Relaxed structures: LiBaAs

In LiBaAs, every Li atom was replaced by Na, Pd or Ag. Each began in the structure of LiBaAs, and the atoms and the lattice relaxed within its symmetry.

LiBaAs (P-6m2), relaxed in optB88-vdW (SIESTA):
{"group": "P-6m2", "cell": {"a": 4.541, "c": 4.579}, "sites": [["As", "1d", "1/3", "2/3", 0.5], ["Ba", "1e", "2/3", "1/3", 0], ["Li", "1b", 0, 0, 0.5]]}

NaBaAs (P-6m2), unstable to distortion according to a learned potential, relaxed in LDA (GPAW):
{"group": "P-6m2", "cell": {"a": 4.764, "c": 4.442}, "sites": [["As", "1d", "1/3", "2/3", 0.5], ["Ba", "1e", "2/3", "1/3", 0], ["Na", "1b", 0, 0, 0.5]]}

PdBaAs (P-6m2), relaxed in PBEsol (VASP):
{"group": "P-6m2", "cell": {"a": 4.317, "c": 4.694}, "sites": [["As", "1d", "1/3", "2/3", 0.5], ["Ba", "1e", "2/3", "1/3", 0], ["Pd", "1b", 0, 0, 0.5]]}

AgBaAs (P-6m2), relaxed in optB88-vdW (SIESTA):
{"group": "P-6m2", "cell": {"a": 4.628, "c": 4.553}, "sites": [["Ag", "1b", 0, 0, 0.5], ["As", "1d", "1/3", "2/3", 0.5], ["Ba", "1e", "2/3", "1/3", 0]]}

PdBaAs (P-6m2), held on the lattice of LiBaAs, relaxed in PBEsol (VASP):
{"group": "P-6m2", "cell": {"a": 4.48, "c": 4.517}, "sites": [["As", "1d", "1/3", "2/3", 0.5], ["Ba", "1e", "2/3", "1/3", 0], ["Pd", "1b", 0, 0, 0.5]]}

PdBaAs (P-6m2), held on the lattice of LiBaAs, relaxed in LDA (GPAW):
{"group": "P-6m2", "cell": {"a": 4.44, "c": 4.482}, "sites": [["As", "1d", "1/3", "2/3", 0.5], ["Ba", "1e", "2/3", "1/3", 0], ["Pd", "1b", 0, 0, 0.5]]}
